BaSrAuZn (R3m)

This crystal was derived from BaSrPtZn (R3m) by replacing Pt by Au.

We optimised the atoms and lattice with plane-wave r2SCAN in our DFT code, keeping the symmetry. For comparison we relaxed it with the hybrid HSE06 (our DFT code).

Computing times, on virtual CPUs of a shared AMD EPYC server
Method | k-points | One run
r2SCAN (our DFT code) | 10×10×10 | 1.9 min on 1 CPU
r2SCAN+D3(BJ)-ATM (our DFT code) | 10×10×10 | 64 s on 1 CPU
HSE06 (our DFT code) | 8×8×8 | 49 s on 8 CPUs
HSE12+SOC (our DFT code) | 8×8×8 | 4.1 min on 16 CPUs
One run is the wall time to compute the 4-atom cell from scratch, at fixed geometry with those k-points, plus any analysis of its bands, orbitals and charges, which differs between methods.

The plasma energy is the unscreened one, from the bands' slopes on the Fermi surface, which was sampled on a fine grid of its own, and not on the k-mesh. It is not the plasmon's energy, which is shifted by transitions between bands. Among metals that have been measured, Drude fits to optical data mostly come within 10% of such values for simple and noble metals. They are up to about 40% lower for transition metals and their compounds, and lower still for strongly correlated ones. The mean over directions is a root mean square. Spin-orbit coupling can matter with Au: in tests on metals with 5d elements, it lowered the plasma energy by 5% typically and 17% at most. The resistivity is only the part that phonons cause in a perfect, ordered crystal, by the Boltzmann equation with harmonic phonons and no thermal expansion. In tests, half of 74 compounds measured 1.1 to 2 times r2SCAN's value, or 1.2 to 2.1 times PBEsol's, in part from their defects. A quarter measured more, carbides often several times as much, and a few about a third less than was computed. Spin-orbit coupling is left out, and can matter with Au: in tests with Ta, W, Re, Ir and Pt, leaving it out put the resistivity 4 to 36% low. The mean over directions is the inverse of the mean conductivity, and is near a polycrystal's value. HSE06 tends to make a metal's bands too wide and its moments too large, so a GGA is often nearer to measurement.

The crystal is trigonal, R3m (No. 160, hexagonal axes), with a = 4.609 Å, c = 24.415 Å. Its sites are Zn 3a (0, 0, 0.4223); Sr 3a (0, 0, 0.1685); Ba 3a (0, 0, 0.0006); Au 3a (0, 0, 0.7562).

Property | Method and value
Formation energy (eV/atom) | r2SCAN gives −0.493, HSE06 gives −0.446
Volume per atom (Å³) | r2SCAN gives 37.43, HSE06 gives 38.22
Resistivity from phonons at 300 K (mean over directions), in μΩ cm | r2SCAN gives 47.2
Drude plasma energy (mean over directions), in eV | r2SCAN gives 3.58

It has no band gap in r2SCAN. It has none in HSE06 or HSE12+SOC either. Local-orbital LDA in the program SIESTA disagrees on the volume per atom, giving 33.46 Å³.

At 0 K, r2SCAN finds no imaginary vibration in a supercell of 256 atoms.